Relaxed structures: W3Mo2Si10

One point defect at a time was put into W3Mo2Si10: Si vacancy (next to 1 Mo, 5 Si and 4 W); Mo vacancy. The perfect cell has 30 atoms. Its lattice was held, and the atoms relaxed.

A neutral Si vacancy (next to 1 Mo, 5 Si and 4 W) in W3Mo2Si10 (C2/m), 30-atom cell, relaxed in r2SCAN (VASP):
29
Lattice="-0.5463 -4.5402 4.4837 0.5463 -4.5402 -4.4837 9.8824 2.2701 0.0089" pbc="T T T"
W 8.344 -2.314 -3.602
Si 1.019 -4.491 -3.285
Si 3.659 -4.538 -2.969
Mo 6.264 -4.54 -2.683
Si 8.836 -4.541 -2.36
Si 1.455 -2.27 -2.065
Mo 4.158 -2.274 -1.79
Si 6.802 -2.235 -1.522
Si 9.368 -2.186 -1.206
W 2.092 -4.543 -0.889
Si 4.706 -4.539 -0.602
Si 4.685 0.001 -0.594
Si 7.319 -0.001 -0.331
Si 7.336 -4.54 -0.188
W 0.03 -6.811 -0.04
W 0.023 -2.271 0.067
Si 2.598 -6.81 0.304
Si 2.601 -2.27 0.29
Si 5.212 -6.811 0.606
Si 5.212 -2.269 0.603
W 7.8 -2.226 0.879
Si 0.474 -4.591 1.198
Si 3.126 -4.541 1.503
Mo 5.65 -4.538 1.787
Si 1.018 -2.271 2.391
Mo 3.622 -2.265 2.694
Si 6.266 -2.305 2.961
Si 8.824 -2.357 3.279
W 1.551 -4.537 3.595

A neutral Si vacancy (next to 1 Mo, 5 Si and 4 W) in W3Mo2Si10 (C2/m), 30-atom cell, relaxed in PBEsol (VASP):
29
Lattice="-0.5378 -4.526 4.4851 0.5378 -4.526 -4.4851 9.8578 2.263 0.0245" pbc="T T T"
W 8.316 -2.304 -3.59
Si 1.015 -4.481 -3.287
Si 3.646 -4.524 -2.965
Mo 6.245 -4.526 -2.675
Si 8.809 -4.527 -2.343
Si 1.43 -2.263 -2.067
Mo 4.145 -2.267 -1.784
Si 6.775 -2.236 -1.507
Si 9.336 -2.162 -1.2
W 2.086 -4.528 -0.885
Si 4.697 -4.526 -0.594
Si 4.68 0.002 -0.585
Si 7.323 -0.001 -0.341
Si 7.317 -4.526 -0.171
W 0.027 -6.789 -0.039
W 0.026 -2.264 0.069
Si 2.592 -6.788 0.314
Si 2.601 -2.263 0.296
Si 5.2 -6.789 0.614
Si 5.2 -2.262 0.612
W 7.78 -2.223 0.893
Si 0.479 -4.572 1.198
Si 3.12 -4.527 1.51
Mo 5.64 -4.524 1.798
Si 1.02 -2.264 2.398
Mo 3.618 -2.259 2.703
Si 6.248 -2.29 2.977
Si 8.801 -2.366 3.286
W 1.554 -4.523 3.601

A neutral Mo vacancy in W3Mo2Si10 (C2/m), 30-atom cell, relaxed in r2SCAN (VASP):
29
Lattice="-0.5463 -4.5402 4.4837 0.5463 -4.5402 -4.4837 9.8824 2.2701 0.0089" pbc="T T T"
W 8.341 -2.267 -3.588
Si 1.068 -4.531 -3.302
Si 3.701 -4.541 -2.993
Mo 6.257 -4.54 -2.682
Si 8.818 -4.539 -2.374
Si 1.546 -2.262 -2.078
Mo 4.17 -2.27 -1.784
Si 6.744 -2.206 -1.531
Si 9.374 -2.278 -1.185
W 2.111 -4.535 -0.904
Si 4.696 -4.539 -0.616
Si 4.715 -0.001 -0.638
Si 7.262 -0.001 -0.269
Si 7.254 -4.54 -0.247
W 0.009 -6.805 -0.004
W 9.853 -0.005 0.017
Si 2.599 -6.817 0.297
Si 2.595 -2.264 0.298
Si 5.216 -6.751 0.647
Si 5.218 -2.332 0.646
W 7.797 -2.273 0.898
Si 0.546 -4.548 1.182
Si 3.204 -4.54 1.523
Si 8.223 -4.541 2.073
Si 1.025 -2.279 2.405
Mo 3.626 -2.27 2.701
Si 6.2 -2.332 2.952
Si 8.826 -2.262 3.301
W 1.536 -4.546 3.592

A neutral Mo vacancy in W3Mo2Si10 (C2/m), 30-atom cell, relaxed in PBEsol (VASP):
29
Lattice="-0.5378 -4.526 4.4851 0.5378 -4.526 -4.4851 9.8578 2.263 0.0245" pbc="T T T"
W 8.315 -2.261 -3.578
Si 1.061 -4.517 -3.3
Si 3.689 -4.527 -2.991
Mo 6.237 -4.526 -2.673
Si 8.79 -4.525 -2.358
Si 1.538 -2.256 -2.077
Mo 4.155 -2.264 -1.778
Si 6.723 -2.194 -1.523
Si 9.349 -2.271 -1.173
W 2.106 -4.521 -0.901
Si 4.684 -4.525 -0.611
Si 4.708 -0.001 -0.632
Si 7.242 -0.001 -0.259
Si 7.228 -4.525 -0.236
W 0.007 -6.783 -0.003
W 9.828 -0.005 0.033
Si 2.593 -6.796 0.304
Si 2.59 -2.257 0.305
Si 5.203 -6.724 0.656
Si 5.205 -2.33 0.655
W 7.781 -2.265 0.909
Si 0.549 -4.533 1.185
Si 3.205 -4.526 1.528
Si 8.199 -4.526 2.089
Si 1.027 -2.272 2.407
Mo 3.62 -2.262 2.709
Si 6.188 -2.33 2.962
Si 8.81 -2.254 3.313
W 1.54 -4.532 3.596
